Trigonal Na2NbSbO6 from first principles

This crystal was modelled from NaNbO3 (R-3) by replacing 50% of the Nb by Sb in an ordered pattern, then rearranging the Sb and Nb atoms into a pattern of space group R-3.

We optimised the atoms and lattice with plane-wave PBE in VASP, keeping the symmetry. For comparison we relaxed it with the machine-learned potential MACE-MPA-0.

Computing times, on virtual CPUs of a shared server
Method | k-points | One run
PBE (VASP) | 4×4×4 | 3.8 min on 2 CPUs
revTPSS (VASP) | 4×4×4 | 5.6 min on 4 CPUs
MACE-MPA-0 | n/a | under 1 s on 1 CPU
One run is the wall time to compute the 20-atom cell from scratch, at fixed geometry with those k-points, plus any analysis of its bands, orbitals and charges, which differs between methods.

data_Na2NbSbO6
_symmetry_space_group_name_H-M 'R-3'
_symmetry_Int_Tables_number 148
_cell_length_a 5.41
_cell_length_b 5.41
_cell_length_c 32.003
_cell_angle_alpha 90
_cell_angle_beta 90
_cell_angle_gamma 120
loop_
_atom_site_label
_atom_site_fract_x
_atom_site_fract_y
_atom_site_fract_z
O1 0.0505 0.3182 0.1183
O2 0.2812 0.3451 0.0478
Na1 0 0 0.3193
Na2 0 0 0.1802
Sb1 0 0 0.4214
Nb1 0 0 0.0772

Na has 6 O at 2.38 to 2.56 Å; Nb has 6 O at 1.96 to 2.07 Å; Sb has 6 O at 1.99 to 2.07 Å.

Property | PBE | MACE-MPA-0
Band gap (eV) | 2.58 | n/a
Formation energy (eV/atom) | −2.059 | −2.150
Volume per atom (Å³) | 13.52 | 13.55
Bulk modulus (GPa) | n/a | 68
Harmonic-mean electron mass (m_e) | 0.620 | n/a

In PBE the valence edge is mainly O p; the conduction edge is mainly Nb d and Sb s.

At 0 K, MACE-MPA-0 finds no imaginary vibration in a supercell of 80 atoms. In PBE another ordering, of space group R-3, lies 44 meV/atom lower.